Computed properties of BaSb2Nb2O9 (I4/mmm)

This crystal was built from BaBi2Nb2O9 (I4/mmm) by replacing Bi by Sb.

r2SCAN+D3(BJ): meta-GGA DFT (VASP), gave the structure
HSE06+D3(BJ): hybrid DFT (VASP), at the r2SCAN+D3(BJ) geometry

Computing times, on virtual CPUs of a shared Intel Xeon server
Method | k-points | One run
r2SCAN+D3(BJ) (VASP) | 6×6×6 | 4.5 min on 2 CPUs
HSE06+D3(BJ) (VASP) | 3×3×3 | 9.8 min on 8 CPUs
DD-RSH-CAM (VASP) | 3×3×3 | 9.4 min on 8 CPUs
One run is the wall time to compute the 14-atom cell from scratch, at fixed geometry with those k-points, plus any analysis of its bands, orbitals and charges, which differs between methods. One run of DD-RSH-CAM (VASP) leaves out the run for its permittivity.

A machine-learned potential finds that this structure, once disturbed, distorts and gains at least 80 meV per atom. Spin-orbit coupling is left out of the properties listed below, though the crystal holds Sb. Optical values are for the mean permittivity over polarisations, from direct transitions, broadened by 0.1 eV or more, and lack excitons, local fields and phonons. They have a k-mesh of their own (8×8×8), which can leave them a few per cent off. For HSE06+D3(BJ) they come from the transitions of r2SCAN+D3(BJ), all moved by the difference between the direct gaps, which can jump by a few tenths of an eV where that gap changes its k-point or its bands. The onset of absorption is not the band gap. In tests on known crystals, it was typically 23% too low in PBEsol and 8% too low in r2SCAN, but 9% too high with the hybrid HSE06.

The crystal is tetragonal (I4/mmm). Its primitive cell in POSCAR format:
BaSb2Nb2O9
1.0
0 -3.9178 0
-3.9178 0 0
1.9589 -1.9589 -11.893
O Nb Ba Sb
9 2 1 2
Direct
0.5 0.5 0
0.75 0.75 0.5
0.25 0.25 0.5
0.3288 0.6712 0.3424
0.6712 0.3288 0.6576
0.5847 0.9153 0.8305
0.4153 0.0847 0.1695
0.0847 0.4153 0.8305
0.9153 0.5847 0.1695
0.4072 0.5928 0.1856
0.5928 0.4072 0.8144
0 0 0
0.2048 0.7952 0.5904
0.7952 0.2048 0.4096

Property | Method and value
Band gap (eV) | r2SCAN+D3(BJ) gives 1.87, HSE06+D3(BJ) gives 2.79
Formation energy (eV/atom) | r2SCAN+D3(BJ) gives −2.457
Volume per atom (Å³) | r2SCAN+D3(BJ) gives 13.04
Onset of strong absorption (10 per μm), in eV | r2SCAN+D3(BJ) gives 3.44, HSE06+D3(BJ) gives 4.27

In r2SCAN+D3(BJ) the gap is indirect; the valence edge is mainly O p; the conduction edge is mainly Nb d.

At 0 K, the machine-learned potential MACE-MPA-0+D3(BJ) finds it unstable, with imaginary vibration at the zone centre (down to 118i cm⁻¹).